Relaxed structures: TaReS2Te2

In TaReS2Te2, every Ta atom was replaced by Ti, V, Zr or W. Each began in the structure of TaReS2Te2, and the atoms and the lattice relaxed within its symmetry.

VReS2Te2 (P-6m2), spin-polarized, unstable to distortion according to a learned potential, relaxed in PBE+D3(BJ) (VASP):
{"group": "P-6m2", "cell": {"a": 3.361, "c": 12.559}, "sites": [["Re", "1c", "1/3", "2/3", 0], ["S", "2g", 0, 0, 0.1135], ["Te", "2h", "1/3", "2/3", 0.3556], ["V", "1b", 0, 0, 0.5]]}

ZrReS2Te2 (P-6m2), spin-polarized, unstable to distortion according to a learned potential, relaxed in PBE+D3(BJ) (VASP):
{"group": "P-6m2", "cell": {"a": 3.371, "c": 13.336}, "sites": [["Re", "1c", "1/3", "2/3", 0], ["S", "2g", 0, 0, 0.1066], ["Te", "2h", "1/3", "2/3", 0.3366], ["Zr", "1b", 0, 0, 0.5]]}

TiReS2Te2 (P-6m2), held on the lattice of TaReS2Te2, relaxed in PBE+D3(BJ) (VASP):
{"group": "P-6m2", "cell": {"a": 3.373, "c": 12.823}, "sites": [["Re", "1c", "1/3", "2/3", 0], ["S", "2g", 0, 0, 0.1107], ["Te", "2h", "1/3", "2/3", 0.3494], ["Ti", "1b", 0, 0, 0.5]]}
